Relaxed structures: In6AlAs6Sb

In In6AlAs6Sb, every Sb atom was replaced by P or Bi. Each began in the structure of In6AlAs6Sb, and the atoms and the lattice relaxed within its symmetry.

In6AlAs6Sb (R3m), relaxed in PBEsol (VASP):
{"group": "R3m", "cell": {"a": 4.307, "c": 74.107}, "sites": [["Al", "3a", 0, 0, 0.1045], ["As", "3a", 0, 0, 0.0002], ["As", "3a", 0, 0, 0.2861], ["As", "3a", 0, 0, 0.4288], ["As", "3a", 0, 0, 0.572], ["As", "3a", 0, 0, 0.7143], ["As", "3a", 0, 0, 0.8579], ["In", "3a", 0, 0, 0.2505], ["In", "3a", 0, 0, 0.3929], ["In", "3a", 0, 0, 0.5364], ["In", "3a", 0, 0, 0.6787], ["In", "3a", 0, 0, 0.8226], ["In", "3a", 0, 0, 0.9646], ["Sb", "3a", 0, 0, 0.1404]]}

In6AlAs6Sb (R3m), relaxed in SOGGA (VASP):
{"group": "R3m", "cell": {"a": 4.291, "c": 73.846}, "sites": [["Al", "3a", 0, 0, 0.8956], ["As", "3a", 0, 0, 0.1421], ["As", "3a", 0, 0, 0.2857], ["As", "3a", 0, 0, 0.428], ["As", "3a", 0, 0, 0.5712], ["As", "3a", 0, 0, 0.7139], ["As", "3a", 0, 0, 0.9998], ["In", "3a", 0, 0, 0.0354], ["In", "3a", 0, 0, 0.1774], ["In", "3a", 0, 0, 0.3213], ["In", "3a", 0, 0, 0.4636], ["In", "3a", 0, 0, 0.6071], ["In", "3a", 0, 0, 0.7494], ["Sb", "3a", 0, 0, 0.8596]]}

In6AlAs6P (R3m), relaxed in PBEsol (VASP):
{"group": "R3m", "cell": {"a": 4.245, "c": 72.748}, "sites": [["Al", "3a", 0, 0, 0.1083], ["As", "3a", 0, 0, 0.0008], ["As", "3a", 0, 0, 0.2854], ["As", "3a", 0, 0, 0.4319], ["As", "3a", 0, 0, 0.57], ["As", "3a", 0, 0, 0.7162], ["As", "3a", 0, 0, 0.8546], ["In", "3a", 0, 0, 0.2493], ["In", "3a", 0, 0, 0.3955], ["In", "3a", 0, 0, 0.5339], ["In", "3a", 0, 0, 0.6801], ["In", "3a", 0, 0, 0.8185], ["In", "3a", 0, 0, 0.9647], ["P", "3a", 0, 0, 0.1408]]}

In6AlAs6P (R3m), relaxed in SOGGA (VASP):
{"group": "R3m", "cell": {"a": 4.23, "c": 72.486}, "sites": [["Al", "3a", 0, 0, 0.1083], ["As", "3a", 0, 0, 0.0008], ["As", "3a", 0, 0, 0.2854], ["As", "3a", 0, 0, 0.4319], ["As", "3a", 0, 0, 0.57], ["As", "3a", 0, 0, 0.7162], ["As", "3a", 0, 0, 0.8546], ["In", "3a", 0, 0, 0.2492], ["In", "3a", 0, 0, 0.3956], ["In", "3a", 0, 0, 0.5338], ["In", "3a", 0, 0, 0.6801], ["In", "3a", 0, 0, 0.8184], ["In", "3a", 0, 0, 0.9647], ["P", "3a", 0, 0, 0.1408]]}

In6AlAs6Bi (R3m), relaxed in PBEsol (VASP):
{"group": "R3m", "cell": {"a": 4.32, "c": 74.6}, "sites": [["Al", "3a", 0, 0, 0.1032], ["As", "3a", 0, 0, 0.0001], ["As", "3a", 0, 0, 0.2864], ["As", "3a", 0, 0, 0.4278], ["As", "3a", 0, 0, 0.5726], ["As", "3a", 0, 0, 0.7138], ["As", "3a", 0, 0, 0.8589], ["Bi", "3a", 0, 0, 0.14], ["In", "3a", 0, 0, 0.251], ["In", "3a", 0, 0, 0.3921], ["In", "3a", 0, 0, 0.5373], ["In", "3a", 0, 0, 0.6784], ["In", "3a", 0, 0, 0.8238], ["In", "3a", 0, 0, 0.9647]]}

In6AlAs6Bi (R3m), relaxed in SOGGA (VASP):
{"group": "R3m", "cell": {"a": 4.303, "c": 74.333}, "sites": [["Al", "3a", 0, 0, 0.1031], ["As", "3a", 0, 0, 0.0001], ["As", "3a", 0, 0, 0.2864], ["As", "3a", 0, 0, 0.4278], ["As", "3a", 0, 0, 0.5726], ["As", "3a", 0, 0, 0.7138], ["As", "3a", 0, 0, 0.8589], ["Bi", "3a", 0, 0, 0.1399], ["In", "3a", 0, 0, 0.251], ["In", "3a", 0, 0, 0.3921], ["In", "3a", 0, 0, 0.5373], ["In", "3a", 0, 0, 0.6784], ["In", "3a", 0, 0, 0.8239], ["In", "3a", 0, 0, 0.9647]]}
